Relaxed structures: ScRhCuSi2

Films of ScRhCuSi2 with (100) faces were cut to different thicknesses. Each has the bulk's composition, and bare surfaces. The in-plane lattice was held at the bulk's, and all atoms relaxed.

The (100) surface of ScRhCuSi2 (I-4m2), 3.8 Å film, relaxed in r2SCAN:
10
Lattice="10.0177 0 0 0 3.8629 0 0 0 14.9154" pbc="T T F"
Si 8.965 1.931 5.917
Rh 7.748 0 6.261
Si 1.272 1.931 6.668
Cu 2.384 0 7.016
Sc 4.674 1.931 7.107
Sc 9.683 0 7.809
Cu 7.393 1.931 7.899
Si 6.281 0 8.247
Rh 2.739 1.931 8.655
Si 3.957 0 8.999

The (100) surface of ScRhCuSi2 (I-4m2), 3.8 Å film, relaxed in PBEsol:
10
Lattice="10.0326 0 0 0 3.8304 0 0 0 14.9154" pbc="T T F"
Si 8.904 1.915 5.991
Rh 7.702 0 6.399
Si 1.262 1.915 6.542
Cu 2.432 0 6.853
Sc 4.782 1.915 7.117
Sc 9.798 0 7.798
Cu 7.448 1.915 8.062
Si 6.278 0 8.373
Rh 2.686 1.915 8.516
Si 3.888 0 8.924

The (100) surface of ScRhCuSi2 (I-4m2), 5.7 Å film, relaxed in r2SCAN:
15
Lattice="10.0177 0 0 0 3.8629 0 0 0 16.8308" pbc="T T F"
Si 8.835 1.931 6.24
Si 1.163 1.931 6.368
Cu 2.33 0 6.647
Rh 7.618 0 6.582
Sc 5.12 1.931 6.769
Si 3.843 0 8.415
Si 6.202 0 8.415
Sc 9.892 0 8.415
Rh 2.466 1.931 8.415
Cu 7.605 1.931 8.415
Sc 5.12 1.931 10.062
Cu 2.33 0 10.184
Rh 7.618 0 10.249
Si 1.163 1.931 10.463
Si 8.835 1.931 10.591

The (100) surface of ScRhCuSi2 (I-4m2), 5.7 Å film, relaxed in PBEsol:
15
Lattice="10.0326 0 0 0 3.8304 0 0 0 16.8308" pbc="T T F"
Si 8.852 1.915 6.258
Si 1.166 1.915 6.378
Cu 2.357 0 6.637
Rh 7.618 0 6.59
Sc 5.113 1.915 6.773
Si 3.849 0 8.415
Si 6.199 0 8.415
Sc 9.923 0 8.415
Rh 2.459 1.915 8.415
Cu 7.62 1.915 8.415
Sc 5.113 1.915 10.058
Cu 2.357 0 10.193
Rh 7.618 0 10.241
Si 1.166 1.915 10.452
Si 8.852 1.915 10.573

The (100) surface of ScRhCuSi2 (I-4m2), 7.7 Å film, relaxed in r2SCAN:
20
Lattice="10.0177 0 0 0 3.8629 0 0 0 18.7461" pbc="T T F"
Si 0.973 1.931 6.276
Si 8.656 1.931 6.251
Cu 2.132 0 6.481
Rh 7.586 0 6.83
Sc 5.518 1.931 6.829
Si 3.943 0 8.138
Rh 2.577 1.931 8.104
Sc 9.874 0 8.374
Si 6.23 0 8.724
Cu 7.607 1.931 8.669
Si 1.221 1.931 10.022
Cu 2.598 0 10.077
Sc 4.865 1.931 10.372
Rh 7.586 0 10.642
Si 8.952 1.931 10.608
Sc 0.51 0 11.917
Rh 2.577 1.931 11.916
Cu 7.14 1.931 12.265
Si 3.647 0 12.495
Si 5.982 0 12.47

The (100) surface of ScRhCuSi2 (I-4m2), 7.7 Å film, relaxed in PBEsol:
20
Lattice="10.0326 0 0 0 3.8304 0 0 0 18.7461" pbc="T T F"
Si 0.974 1.915 6.307
Si 8.675 1.915 6.274
Cu 2.146 0 6.498
Rh 7.58 0 6.845
Sc 5.513 1.915 6.85
Si 3.955 0 8.143
Rh 2.589 1.915 8.118
Sc 9.891 0 8.372
Si 6.229 0 8.738
Cu 7.627 1.915 8.671
Si 1.213 1.915 10.008
Cu 2.61 0 10.076
Sc 4.875 1.915 10.374
Rh 7.605 0 10.628
Si 8.971 1.915 10.603
Sc 0.497 0 11.896
Rh 2.563 1.915 11.901
Cu 7.163 1.915 12.249
Si 5.99 0 12.44
Si 3.659 0 12.472
